Monoclinic CaAu2SiSTe3 from first principles

This crystal was built from BaAg2SiSTe3 (Cm) by replacing Ba by Ca, then replacing Ag by Au.

Our DFT code relaxed the cell in r2SCAN, with our DFT code's soft PAW datasets, plane waves to 500 eV, Gaussian smearing of 0.02 eV. That geometry also served for G0W0@r2SCAN (VASP). A copy was also relaxed with PBEsol (our DFT code).

Computing times, on virtual CPUs of a shared AMD EPYC server
Method | k-points | One run
r2SCAN (our DFT code) | 5×5×6 | 1.9 min on 1 CPU
PBEsol (our DFT code) | 5×5×6 | 76 s on 1 CPU
r2SCAN+D3(BJ)-ATM (our DFT code) | 5×5×6 | 52 s on 1 CPU
DD-PBE0 (our DFT code) | 3×3×3 | 66 s on 1 CPU
HSE06 (our DFT code) | 3×3×3 | 90 s on 1 CPU
G0W0@r2SCAN (VASP) | 2×2×3 | not given
evGW@r2SCAN (VASP) | 2×2×3 | not given
One run is the wall time to compute the 8-atom cell from scratch, at fixed geometry with those k-points, plus any analysis of its bands, orbitals and charges, which differs between methods. One run of DD-PBE0 (our DFT code) leaves out the run for its permittivity. Semilocal runs correct the energies, forces and stresses of HSE06 (our DFT code) for a coarse k-mesh, and a single run's time leaves them out.

The G0W0@r2SCAN gap is rough, as its basis and k-mesh aren't fully converged. Spin-orbit coupling is left out of the properties listed below, though the crystal holds Te. The formation energy's elemental references include the S8 molecule.

The crystal is monoclinic (Cm). Its primitive cell in extended XYZ format, in Å:
8
Lattice="5.371 -4.4304 -0.0317 5.371 4.4304 -0.0317 -5.131 0 4.842" pbc="T T T"
Si -2.605 0 2.816
S -3.746 0 4.612
Au 0.357 -2.227 4.526
Au 0.357 2.227 4.526
Te 6.606 0 0.728
Te 4.094 -2.335 2.391
Te 4.094 2.335 2.391
Ca 1.674 0 2.494

Band gap (eV): r2SCAN gives 0.92, G0W0@r2SCAN gives 1.36, PBEsol gives 0.53
Formation energy (eV/atom): r2SCAN gives −0.531, PBEsol gives −0.436
Volume per atom (Å³): r2SCAN gives 28.62, PBEsol gives 27.52
Harmonic-mean electron mass (m_e): r2SCAN gives 0.143, PBEsol gives 0.103
Highest TO phonon at Γ (cm⁻¹): r2SCAN gives 480, PBEsol gives 466

In r2SCAN the valence edge is mainly Te p and Au d. evGW@r2SCAN tends to overestimate gaps. The self-consistent evGW@r2SCAN in the program VASP gives a band gap of 1.50 eV. mBEEF in the program VASP has no result, as its relaxation didn't settle in 14 steps.

At 0 K, r2SCAN finds a vibration that is very soft or unstable.